Relaxed structures: CdTe

Films of CdTe with (11-20) faces were cut to different thicknesses. Each has the bulk's composition, and bare surfaces. The in-plane lattice was held at the bulk's, and all atoms relaxed.

The (11-20) surface of CdTe (P63mc), 9.4 Å film, relaxed in PBE (VASP):
16
Lattice="7.6653 0 0 0 8.0985 0 0 0 20.0135" pbc="T T F"
Te 4.823 1.462 6.287
Te 0.991 6.637 6.287
Cd 7.434 0.91 7.106
Cd 3.602 7.189 7.106
Cd 3.946 2.652 8.701
Cd 0.114 5.446 8.701
Te 1.043 2.701 8.891
Te 4.876 5.398 8.891
Te 4.876 1.349 11.123
Te 1.043 6.75 11.123
Cd 0.114 1.397 11.312
Cd 3.946 6.701 11.312
Cd 3.602 3.14 12.908
Cd 7.434 4.959 12.908
Te 0.991 2.588 13.727
Te 4.823 5.511 13.727
